Relaxed structures: Zn3SSeTe

One point defect at a time was put into Zn3SSeTe: Zn vacancy (next to 1 S and 3 Te); Zn vacancy (next to 3 S and 1 Se); Te vacancy. The perfect cell has 24 atoms. Its lattice was held, and the atoms relaxed.

A neutral Zn vacancy (next to 1 S and 3 Te) in Zn3SSeTe (P3m1), 24-atom cell, relaxed in PBE (VASP):
{"group": "P3m1", "cell": {"a": 8.194, "c": 10.039}, "sites": [["S", "1a", 0, 0, 0.5841], ["S", "3d", 0.0007, 0.5003, 0.5909], ["Se", "1b", "1/3", "2/3", 0.9084], ["Se", "3d", 0.3326, 0.1663, 0.9051], ["Te", "1c", "2/3", "1/3", 0.2501], ["Te", "3d", 0.1508, 0.3017, 0.2552], ["Zn", "1b", "1/3", "2/3", 0.6577], ["Zn", "1c", "2/3", "1/3", 0.9808], ["Zn", "3d", 0.0075, 0.5038, 0.3581], ["Zn", "3d", 0.1667, 0.3333, 0.9896], ["Zn", "3d", 0.3187, 0.1593, 0.6549]]}

A neutral Zn vacancy (next to 3 S and 1 Se) in Zn3SSeTe (P3m1), 24-atom cell, relaxed in PBE (VASP):
{"group": "P3m1", "cell": {"a": 8.194, "c": 10.039}, "sites": [["S", "1c", "2/3", "1/3", 0.5976], ["S", "3d", 0.1704, 0.3408, 0.5954], ["Se", "1a", 0, 0, 0.8918], ["Se", "3d", 0.5011, 0.0022, 0.9058], ["Te", "1b", "1/3", "2/3", 0.2461], ["Te", "3d", 0.3334, 0.1667, 0.25], ["Zn", "1b", "1/3", "2/3", 0.9755], ["Zn", "1c", "2/3", "1/3", 0.3706], ["Zn", "3d", 0.0145, 0.5072, 0.6535], ["Zn", "3d", 0.1675, 0.335, 0.3724], ["Zn", "3d", 0.3215, 0.1607, 0.9766]]}

A neutral Te vacancy in Zn3SSeTe (P3m1), 24-atom cell, relaxed in PBE (VASP):
{"group": "P3m1", "cell": {"a": 8.194, "c": 10.039}, "sites": [["S", "1b", "1/3", "2/3", 0.5893], ["S", "3d", 0.3267, 0.1633, 0.59], ["Se", "1c", "2/3", "1/3", 0.9013], ["Se", "3d", 0.1699, 0.3398, 0.9107], ["Te", "3d", 0.5061, 0.0122, 0.2626], ["Zn", "1a", 0, 0, 0.9363], ["Zn", "1b", "1/3", "2/3", 0.3476], ["Zn", "1c", "2/3", "1/3", 0.6476], ["Zn", "3d", 0.168, 0.3361, 0.6592], ["Zn", "3d", 0.2538, 0.1269, 0.3533], ["Zn", "3d", 0.5045, 0.009, 0.9996]]}
